Trigonal SrSi2 from first principles

The starting structure is that of BaSi2 (P-3m1), with Ba replaced by Sr.

How was it computed?
The geometry is from PBEsol (GPAW, 450 eV cutoff) under symmetry constraints. Values from the machine-learned potential PET-OMAD-S follow a separate relaxation.

Computing times, on virtual CPUs of a shared server
Method | k-points | One run
PBEsol (GPAW) | 10×10×7 | 35 s on 2 CPUs
PET-OMAD-S | n/a | under 1 s on 1 CPU
One run is the wall time to compute the 3-atom cell from scratch, at fixed geometry with those k-points, plus any analysis of its bands, orbitals and charges, which differs between methods.

The density of states is a broadened average over interpolated bands, and can be 20% or more from the value at the Fermi level itself. The Fermi velocity is from interpolated bands, which at times puts it 10 to 20% too low.

Where are the atoms?
The crystal is trigonal (P-3m1). Its primitive cell in extended XYZ format, in Å:
3
Lattice="3.9655 0 0 -1.9828 3.4343 0 0 0 5.0357" pbc="T T T"
Si 1.983 1.145 2.899
Si 0 2.29 2.137
Sr 0 0 0

What does the calculation predict?
Formation energy (eV/atom): PBEsol gives −0.409, PET-OMAD-S gives −0.421
Volume per atom (Å³): PBEsol gives 22.86, PET-OMAD-S gives 22.59
Bulk modulus (GPa): PBEsol gives 59, PET-OMAD-S gives 55
Density of states at E_F (states/eV per atom): PBEsol gives 0.23
Shear modulus (GPa): PBEsol gives 35, PET-OMAD-S gives 31
Debye temperature from elasticity (K): PBEsol gives 370, PET-OMAD-S gives 349
Highest phonon at Γ (cm⁻¹): PBEsol gives 417, PET-OMAD-S gives 426
Mean Fermi velocity (10⁵ m/s): PBEsol gives 6.2

It has no band gap in PBEsol, and the states at the Fermi level are mainly Si p and Sr d.

What has been measured?
A sample of this composition has been made, with a cell that fits I41/amd (quoted by Nentwich et al., 2020).

What is known of its stability?
At 0 K, PBEsol finds no imaginary vibration at the zone centre.